Relaxed structures: Cr2C

In Cr2C, every Cr atom was replaced by Mn or Nb. Each began in the structure of Cr2C, and the atoms and the lattice relaxed within its symmetry.

Cr2C (Pnnm), relaxed in r2SCAN (VASP):
{"group": "Pnnm", "cell": {"a": 4.275, "b": 4.812, "c": 2.821}, "sites": [["C", "2a", 0, 0, 0], ["Cr", "4g", 0.2331, 0.3558, 0]]}

Cr2C (Pnnm), relaxed in PBEsol (VASP):
{"group": "Pnnm", "cell": {"a": 4.274, "b": 4.772, "c": 2.793}, "sites": [["C", "2a", 0, 0, 0], ["Cr", "4g", 0.238, 0.3512, 0]]}

Nb2C (Pnnm), relaxed in r2SCAN (VASP):
{"group": "Pnnm", "cell": {"a": 4.936, "b": 5.529, "c": 3.077}, "sites": [["C", "2a", 0, 0, 0], ["Nb", "4g", 0.242, 0.3468, 0]]}

Nb2C (Pnnm), relaxed in PBEsol (VASP):
{"group": "Pnnm", "cell": {"a": 4.9, "b": 5.47, "c": 3.058}, "sites": [["C", "2a", 0, 0, 0], ["Nb", "4g", 0.2414, 0.3454, 0]]}
